Relaxed structures: Ca3SnF2

In Ca3SnF2, every Sn atom was replaced by Si or Ge. Each began in the structure of Ca3SnF2, and the atoms and the lattice relaxed within its symmetry.

Ca3SnF2 (Cmcm), relaxed in MS1 (VASP):
{"group": "Cmcm", "cell": {"a": 9.081, "b": 11.708, "c": 5.308}, "sites": [["Ca", "4c", 0, 0.1122, 0.75], ["Ca", "8g", 0.2006, 0.3865, 0.75], ["F", "8e", 0.1529, 0, 0], ["Sn", "4c", 0, 0.3053, 0.25]]}

Ca3SnF2 (Cmcm), relaxed in PBE0 (our DFT code):
{"group": "Cmcm", "cell": {"a": 9.012, "b": 11.639, "c": 5.276}, "sites": [["Ca", "4c", 0, 0.1113, 0.25], ["Ca", "8g", 0.2016, 0.3864, 0.25], ["F", "8e", 0.1531, 0, 0], ["Sn", "4c", 0, 0.3045, 0.75]]}

Ca3SnF2 (Cmcm), relaxed in LDA (CP2K):
{"group": "Cmcm", "cell": {"a": 8.842, "b": 11.426, "c": 5.176}, "sites": [["Ca", "4c", 0, 0.1131, 0.25], ["Ca", "8g", 0.2002, 0.386, 0.25], ["F", "8e", 0.1527, 0, 0], ["Sn", "4c", 0, 0.3051, 0.75]]}

Ca3SiF2 (Cmcm), relaxed in PBEsol (our DFT code):
{"group": "Cmcm", "cell": {"a": 8.669, "b": 11.583, "c": 5.001}, "sites": [["Ca", "4c", 0, 0.1127, 0.75], ["Ca", "8g", 0.1998, 0.3773, 0.75], ["F", "8e", 0.1596, 0, 0], ["Si", "4c", 0, 0.2923, 0.25]]}

Ca3SiF2 (Cmcm), relaxed in PBE0 (our DFT code):
{"group": "Cmcm", "cell": {"a": 8.769, "b": 11.715, "c": 5.025}, "sites": [["Ca", "4c", 0, 0.1121, 0.75], ["Ca", "8g", 0.2004, 0.3772, 0.75], ["F", "8e", 0.1596, 0, 0], ["Si", "4c", 0, 0.2919, 0.25]]}

Ca3SiF2 (Cmcm), relaxed in HSE06 (our DFT code):
{"group": "Cmcm", "cell": {"a": 8.775, "b": 11.727, "c": 5.03}, "sites": [["Ca", "4c", 0, 0.112, 0.75], ["Ca", "8g", 0.2005, 0.3772, 0.75], ["F", "8e", 0.1596, 0, 0], ["Si", "4c", 0, 0.2917, 0.25]]}

Ca3SiF2 (Cmcm), relaxed in LDA (CP2K):
{"group": "Cmcm", "cell": {"a": 8.625, "b": 11.525, "c": 4.944}, "sites": [["Ca", "4c", 0, 0.1134, 0.25], ["Ca", "8g", 0.1984, 0.3775, 0.25], ["F", "8e", 0.1594, 0, 0], ["Si", "4c", 0, 0.2923, 0.75]]}

Ca3GeF2 (Cmcm), relaxed in PBEsol (our DFT code):
{"group": "Cmcm", "cell": {"a": 8.704, "b": 11.574, "c": 5.019}, "sites": [["Ca", "4c", 0, 0.1126, 0.25], ["Ca", "8g", 0.1994, 0.3784, 0.25], ["F", "8e", 0.1588, 0, 0], ["Ge", "4c", 0, 0.2941, 0.75]]}

Ca3GeF2 (Cmcm), relaxed in MS1 (VASP):
{"group": "Cmcm", "cell": {"a": 8.881, "b": 11.785, "c": 5.075}, "sites": [["Ca", "4c", 0, 0.1131, 0.75], ["Ca", "8g", 0.1988, 0.3787, 0.75], ["F", "8e", 0.1585, 0, 0], ["Ge", "4c", 0, 0.2943, 0.25]]}

Ca3GeF2 (Cmcm), relaxed in PBE0 (our DFT code):
{"group": "Cmcm", "cell": {"a": 8.807, "b": 11.706, "c": 5.05}, "sites": [["Ca", "4c", 0, 0.1121, 0.25], ["Ca", "8g", 0.2001, 0.3785, 0.25], ["F", "8e", 0.1586, 0, 0], ["Ge", "4c", 0, 0.294, 0.75]]}

Ca3GeF2 (Cmcm), relaxed in HSE06 (our DFT code):
{"group": "Cmcm", "cell": {"a": 8.813, "b": 11.718, "c": 5.055}, "sites": [["Ca", "4c", 0, 0.1119, 0.75], ["Ca", "8g", 0.2002, 0.3785, 0.75], ["F", "8e", 0.1587, 0, 0], ["Ge", "4c", 0, 0.2938, 0.25]]}

Ca3GeF2 (Cmcm), relaxed in LDA (CP2K):
{"group": "Cmcm", "cell": {"a": 8.669, "b": 11.497, "c": 4.966}, "sites": [["Ca", "4c", 0, 0.1139, 0.25], ["Ca", "8g", 0.1981, 0.3791, 0.25], ["F", "8e", 0.1577, 0, 0], ["Ge", "4c", 0, 0.295, 0.75]]}

Ca3GeF2 (Cmcm), held on the lattice of Ca3SnF2, relaxed in r2SCAN (our DFT code):
{"group": "Cmcm", "cell": {"a": 8.975, "b": 11.611, "c": 5.264}, "sites": [["Ca", "4c", 0, 0.1095, 0.25], ["Ca", "8g", 0.202, 0.3807, 0.25], ["F", "8e", 0.1569, 0, 0], ["Ge", "4c", 0, 0.2951, 0.75]]}

Ca3GeF2 (Cmcm), held on the lattice of Ca3SnF2, relaxed in PBEsol (our DFT code):
{"group": "Cmcm", "cell": {"a": 8.905, "b": 11.476, "c": 5.244}, "sites": [["Ca", "4c", 0, 0.1102, 0.25], ["Ca", "8g", 0.2011, 0.3811, 0.25], ["F", "8e", 0.1569, 0, 0], ["Ge", "4c", 0, 0.2975, 0.75]]}

Ca3GeF2 (Cmcm), held on the lattice of Ca3SnF2, relaxed in PBE0 (our DFT code):
{"group": "Cmcm", "cell": {"a": 9.012, "b": 11.638, "c": 5.276}, "sites": [["Ca", "4c", 0, 0.1095, 0.25], ["Ca", "8g", 0.2023, 0.3808, 0.25], ["F", "8e", 0.1569, 0, 0], ["Ge", "4c", 0, 0.2963, 0.75]]}

Ca3GeF2 (Cmcm), held on the lattice of Ca3SnF2, relaxed in HSE06 (our DFT code):
{"group": "Cmcm", "cell": {"a": 9.018, "b": 11.648, "c": 5.28}, "sites": [["Ca", "4c", 0, 0.1095, 0.75], ["Ca", "8g", 0.2023, 0.3808, 0.75], ["F", "8e", 0.1569, 0, 0], ["Ge", "4c", 0, 0.2963, 0.25]]}

Ca3GeF2 (Cmcm), held on the lattice of Ca3SnF2, relaxed in LDA (CP2K):
{"group": "Cmcm", "cell": {"a": 8.842, "b": 11.427, "c": 5.176}, "sites": [["Ca", "4c", 0, 0.1114, 0.25], ["Ca", "8g", 0.2, 0.3812, 0.25], ["F", "8e", 0.1564, 0, 0], ["Ge", "4c", 0, 0.2974, 0.75]]}
